Relaxed structures: NaF

In NaF, every F atom was replaced by Cl or Br. Each began in the structure of NaF, and the atoms and the lattice relaxed within its symmetry.

NaF (Fm-3m), relaxed in LDA (CP2K):
{"group": "Fm-3m", "cell": {"a": 4.474}, "sites": [["F", "4b", 0, 0, 0.5], ["Na", "4a", 0, 0, 0]]}
